Relaxed structures: Sr2SnBiP2

In Sr2SnBiP2, a fraction x of the Bi atoms was replaced by Sb. Every composition used one cell of 12 atoms with 2 of these sites, and the atoms and the lattice relaxed.

Sr2SnSbP2 (P4mm), relaxed in PBE:
{"group": "P4mm", "cell": {"a": 4.415, "c": 8.957}, "sites": [["P", "1a", 0, 0, 0.6743], ["P", "1b", 0.5, 0.5, 0.3257], ["Sb", "1a", 0, 0, 0.9511], ["Sn", "1b", 0.5, 0.5, 0.0467], ["Sr", "1a", 0, 0, 0.3347], ["Sr", "1b", 0.5, 0.5, 0.6675]]}
